Relaxed structures: TiSe

In TiSe, every Ti atom was replaced by Ge or Sn. Each began in the structure of TiSe, and the atoms and the lattice relaxed within its symmetry.

GeSe (Pnma), relaxed in PBEsol (VASP):
{"group": "Pnma", "cell": {"a": 7.722, "b": 3.85, "c": 5.831}, "sites": [["Ge", "4c", 0.0149, 0.25, 0.7755], ["Se", "4c", 0.1792, 0.25, 0.3868]]}

SnSe (Pnma), relaxed in PBEsol (VASP):
{"group": "Pnma", "cell": {"a": 8.168, "b": 4.13, "c": 6.092}, "sites": [["Se", "4c", 0.1643, 0.25, 0.3664], ["Sn", "4c", 0.1021, 0.25, 0.8127]]}
